Relaxed structures: CrW3C2N2

One point defect at a time was put into strained CrW3C2N2: W vacancy (next to 4 C and 2 N); Cr-on-W antisite (next to 4 C and 2 N). The perfect cell has 24 atoms. Its lattice was held, and the atoms relaxed.

CrW3C2N2 (Fmm2), under -2.4% of biaxial strain in the (001) plane (on the ordered crystal's own axes), relaxed in PBEsol:
{"group": "Fmm2", "cell": {"a": 5.409, "b": 5.53, "c": 9.995}, "sites": [["C", "8b", 0.25, 0.25, 0.1679], ["Cr", "4a", 0, 0, 0.2434], ["N", "8d", 0.2497, 0, 0.9157], ["W", "4a", 0, 0, 0.7517], ["W", "8c", 0, 0.2493, 0.0022]]}

A neutral W vacancy (next to 4 C and 2 N) in CrW3C2N2 (Fmm2), under -2.4% of biaxial strain in the (001) plane (on the ordered crystal's own axes), 24-atom cell, spin-polarized, relaxed in PBEsol:
{"group": "Fmm2", "cell": {"a": 5.53, "b": 16.227, "c": 9.995}, "sites": [["C", "8b", 0.25, 0.25, 0.0019], ["C", "16e", 0.2456, 0.0837, 0.9992], ["Cr", "4a", 0, 0, 0.5794], ["Cr", "8c", 0, 0.1619, 0.0832], ["N", "8c", 0, 0.0812, 0.746], ["N", "8c", 0, 0.086, 0.2501], ["N", "8c", 0, 0.2499, 0.75], ["W", "8c", 0, 0.1658, 0.5813], ["W", "8d", 0.2489, 0, 0.3344], ["W", "16e", 0.2475, 0.1662, 0.3363]]}

A neutral Cr-on-W antisite (next to 4 C and 2 N) in CrW3C2N2 (Fmm2), under -2.4% of biaxial strain in the (001) plane (on the ordered crystal's own axes), 24-atom cell, relaxed in PBEsol:
{"group": "Fmm2", "cell": {"a": 5.53, "b": 16.227, "c": 9.995}, "sites": [["C", "8b", 0.25, 0.25, 0.0018], ["C", "16e", 0.2453, 0.0816, 0.0026], ["Cr", "4a", 0, 0, 0.0826], ["Cr", "4a", 0, 0, 0.5781], ["Cr", "8c", 0, 0.1647, 0.0787], ["N", "8c", 0, 0.0825, 0.7481], ["N", "8c", 0, 0.0826, 0.2457], ["N", "8c", 0, 0.2497, 0.7497], ["W", "8c", 0, 0.166, 0.5843], ["W", "8d", 0.2486, 0, 0.3343], ["W", "16e", 0.25, 0.1661, 0.3359]]}
